Trigonal TiTa2V3N6 from first principles

This crystal was derived from TiTa2Nb3N6 (P3m1; itself made from NbN by substitution) by replacing Nb by V.

Method
Structure relaxed by r2SCAN in our DFT code. Relaxed separately: PBEsol (our DFT code).

Computing times, on virtual CPUs of a shared AMD EPYC server
Method | k-points | One run
r2SCAN (our DFT code) | 13×13×2 | 60 s on 1 CPU
PBEsol (our DFT code) | 13×13×2 | 47 s on 1 CPU
OFR2 (VASP) | 13×13×2 | not given
r2SCAN+D3(BJ) (our DFT code) | 13×13×2 | 46 s on 1 CPU
HSE06 (our DFT code) | 12×12×2 | 2 min on 6 CPUs
PBEsol+DMFT (w2dynamics) | 16×16×2 | not given
One run is the wall time to compute the 12-atom cell from scratch, at fixed geometry with those k-points, plus any analysis of its bands, orbitals and charges, which differs between methods. DMFT's k-points and times are for primitive cells, which can have fewer atoms, and one run covers its bands and all the iterations of its loop.

The resistivity is only the part that phonons cause in a perfect, ordered crystal, by the Boltzmann equation with harmonic phonons and no thermal expansion. In tests, half of 74 compounds measured 1.1 to 2 times r2SCAN's value, or 1.2 to 2.1 times PBEsol's, in part from their defects. A quarter measured more, carbides often several times as much, and a few about a third less than was computed. Spin-orbit coupling is left out, and can matter with Ta: in tests with Ta, W, Re, Ir and Pt, leaving it out put the resistivity 4 to 36% low. The mean over directions is the inverse of the mean conductivity, and is near a polycrystal's value.

Structure
The crystal is trigonal (P3m1). Its primitive cell in POSCAR format:
TiTa2V3N6
1.0
2.839 0 0
-1.4195 2.4586 0
0 0 16.3544
N Ti V Ta
6 1 3 2
Direct
0.6667 0.3333 0.0005
0.6667 0.3333 0.1599
0.6667 0.3333 0.3378
0.6667 0.3333 0.4959
0.6667 0.3333 0.6646
0.6667 0.3333 0.8412
0 0 0.58
0 0 0.08
0 0 0.4184
0 0 0.9209
0 0 0.2492
0 0 0.7517

Properties
Method | Formation energy (eV/atom) | Volume per atom (Å³) | Resistivity from phonons at 300 K (mean over directions), in μΩ cm | Bulk modulus (GPa)
r2SCAN | −1.334 | 9.51 | 47.0 | n/a
PBEsol | −1.345 | 9.36 | 36.7 | 337

It has no band gap in r2SCAN, and the states at the Fermi level are mainly Ti d and V d. It has none in HSE06 either. Dynamical mean-field theory (PBEsol+DMFT in w2dynamics; U = 4.6 eV and J = 0.57 eV on Ti d; U = 5.8 eV and J = 0.64 eV on V d; a static U of 6 eV on N p) describes the paramagnet at 600 K. Such results depend on U and J, and some true Mott insulators stay metals. The paramagnet is a Fermi liquid. It has a mass enhancement of 1.2 and no large unscreened d moment.

Stability
At 0 K, r2SCAN finds no imaginary vibration in a supercell of 600 atoms.